Relaxed structures: SnSrHf2O6

In SnSrHf2O6, every Sr atom was replaced by Ca or Pb. Each began in the structure of SnSrHf2O6, and the atoms and the lattice relaxed within its symmetry.

SnSrHf2O6 (Amm2), unstable to distortion according to a learned potential, relaxed in r2SCAN (VASP):
{"group": "Amm2", "cell": {"a": 8.196, "b": 5.804, "c": 5.892}, "sites": [["Hf", "4c", 0.2525, 0, 0.4968], ["O", "2a", 0, 0, 0.5503], ["O", "2b", 0.5, 0, 0.5167], ["O", "8f", 0.256, 0.2356, 0.7761], ["Sn", "2a", 0, 0, 0.9135], ["Sr", "2b", 0.5, 0, 0.9795]]}

SnCaHf2O6 (Amm2), unstable to distortion according to a learned potential, relaxed in r2SCAN (VASP):
{"group": "Amm2", "cell": {"a": 8.123, "b": 5.768, "c": 5.93}, "sites": [["Ca", "2b", 0.5, 0, 0.9313], ["Hf", "4c", 0.2533, 0, 0.4955], ["O", "2a", 0, 0, 0.5545], ["O", "2b", 0.5, 0, 0.5322], ["O", "8f", 0.2584, 0.2311, 0.7834], ["Sn", "2a", 0, 0, 0.915]]}

SnCaHf2O6 (Amm2), unstable to distortion according to a learned potential, relaxed in LDA (VASP):
{"group": "Amm2", "cell": {"a": 8.033, "b": 5.706, "c": 5.878}, "sites": [["Ca", "2b", 0.5, 0, 0.9248], ["Hf", "4c", 0.2527, 0, 0.4947], ["O", "2a", 0, 0, 0.5543], ["O", "2b", 0.5, 0, 0.5346], ["O", "8f", 0.2584, 0.2288, 0.7839], ["Sn", "2a", 0, 0, 0.9191]]}

SnPbHf2O6 (Amm2), unstable to distortion according to a learned potential, relaxed in r2SCAN (VASP):
{"group": "Amm2", "cell": {"a": 8.167, "b": 5.831, "c": 5.943}, "sites": [["Hf", "4c", 0.2502, 0, 0.4932], ["O", "2a", 0, 0, 0.552], ["O", "2b", 0.5, 0, 0.5379], ["O", "8f", 0.2491, 0.2329, 0.781], ["Pb", "2b", 0.5, 0, 0.9428], ["Sn", "2a", 0, 0, 0.9146]]}

SnPbHf2O6 (Amm2), unstable to distortion according to a learned potential, relaxed in LDA (VASP):
{"group": "Amm2", "cell": {"a": 8.079, "b": 5.771, "c": 5.877}, "sites": [["Hf", "4c", 0.25, 0, 0.4926], ["O", "2a", 0, 0, 0.551], ["O", "2b", 0.5, 0, 0.539], ["O", "8f", 0.2489, 0.2312, 0.7801], ["Pb", "2b", 0.5, 0, 0.9436], ["Sn", "2a", 0, 0, 0.9186]]}

SnCaHf2O6 (Amm2), held on the lattice of SnSrHf2O6, relaxed in r2SCAN (VASP):
{"group": "Amm2", "cell": {"a": 8.196, "b": 5.804, "c": 5.892}, "sites": [["Ca", "2b", 0.5, 0, 0.9323], ["Hf", "4c", 0.2538, 0, 0.4961], ["O", "2a", 0, 0, 0.5527], ["O", "2b", 0.5, 0, 0.53], ["O", "8f", 0.2587, 0.2307, 0.7839], ["Sn", "2a", 0, 0, 0.9151]]}

SnCaHf2O6 (Amm2), held on the lattice of SnSrHf2O6, relaxed in LDA (VASP):
{"group": "Amm2", "cell": {"a": 8.103, "b": 5.743, "c": 5.836}, "sites": [["Ca", "2b", 0.5, 0, 0.9257], ["Hf", "4c", 0.253, 0, 0.4954], ["O", "2a", 0, 0, 0.5519], ["O", "2b", 0.5, 0, 0.5318], ["O", "8f", 0.2586, 0.2282, 0.7846], ["Sn", "2a", 0, 0, 0.9192]]}
